Relaxed structures: Ga2SeS

In Ga2SeS, one S atom in 7 was replaced by P or Sb. All runs used one cell of 28 atoms, in which the atoms and the lattice relaxed.

P substituting for S in Ga2SeS (R3m), 1 in 7, relaxed in r2SCAN+D3(BJ) (VASP):
{"group": "R3", "cell": {"a": 9.761, "c": 23.113}, "sites": [["Ga", "3a", 0, 0, 0.0348], ["Ga", "3a", 0, 0, 0.1396], ["Ga", "9b", 0.0465, 0.8089, 0.807], ["Ga", "9b", 0.047, 0.809, 0.7018], ["Ga", "9b", 0.1416, 0.4263, 0.0374], ["Ga", "9b", 0.1474, 0.4333, 0.1437], ["P", "3a", 0, 0, 0.5216], ["S", "9b", 0.0446, 0.8098, 0.1837], ["S", "9b", 0.143, 0.4312, 0.5169], ["Se", "3a", 0, 0, 0.3209], ["Se", "9b", 0.0483, 0.8092, 0.9845], ["Se", "9b", 0.142, 0.4281, 0.3181]]}

P substituting for S in Ga2SeS (R3m), 1 in 7, relaxed in rev-vdW-DF2 (VASP):
{"group": "R3", "cell": {"a": 9.842, "c": 23.113}, "sites": [["Ga", "3a", 0, 0, 0.8602], ["Ga", "3a", 0, 0, 0.9659], ["Ga", "9b", 0.0472, 0.2322, 0.5224], ["Ga", "9b", 0.0485, 0.2401, 0.6296], ["Ga", "9b", 0.1423, 0.7132, 0.8593], ["Ga", "9b", 0.1423, 0.7138, 0.9653], ["P", "3a", 0, 0, 0.4758], ["S", "9b", 0.0453, 0.2356, 0.1485], ["S", "9b", 0.1432, 0.7114, 0.4817], ["Se", "3a", 0, 0, 0.6807], ["Se", "9b", 0.0473, 0.2386, 0.35], ["Se", "9b", 0.1425, 0.7151, 0.6837]]}

Sb substituting for S in Ga2SeS (R3m), 1 in 7, relaxed in r2SCAN+D3(BJ) (VASP):
{"group": "R3", "cell": {"a": 9.839, "c": 23.385}, "sites": [["Ga", "3a", 0, 0, 0.8627], ["Ga", "3a", 0, 0, 0.9664], ["Ga", "9b", 0.0514, 0.2431, 0.6288], ["Ga", "9b", 0.0526, 0.2502, 0.524], ["Ga", "9b", 0.1396, 0.7085, 0.8607], ["Ga", "9b", 0.1406, 0.7126, 0.9646], ["S", "9b", 0.0388, 0.23, 0.1513], ["S", "9b", 0.1436, 0.7055, 0.4844], ["Sb", "3a", 0, 0, 0.4691], ["Se", "3a", 0, 0, 0.6762], ["Se", "9b", 0.0463, 0.2386, 0.347], ["Se", "9b", 0.1415, 0.7139, 0.6823]]}

Sb substituting for S in Ga2SeS (R3m), 1 in 7, relaxed in rev-vdW-DF2 (VASP):
{"group": "R3", "cell": {"a": 9.924, "c": 23.392}, "sites": [["Ga", "3a", 0, 0, 0.033], ["Ga", "3a", 0, 0, 0.1377], ["Ga", "9b", 0.042, 0.8063, 0.8064], ["Ga", "9b", 0.046, 0.8073, 0.7017], ["Ga", "9b", 0.137, 0.4178, 0.1432], ["Ga", "9b", 0.1422, 0.4236, 0.0374], ["S", "9b", 0.0389, 0.8103, 0.1836], ["S", "9b", 0.1419, 0.4364, 0.5166], ["Sb", "3a", 0, 0, 0.5335], ["Se", "3a", 0, 0, 0.322], ["Se", "9b", 0.0469, 0.8079, 0.9828], ["Se", "9b", 0.141, 0.428, 0.3184]]}
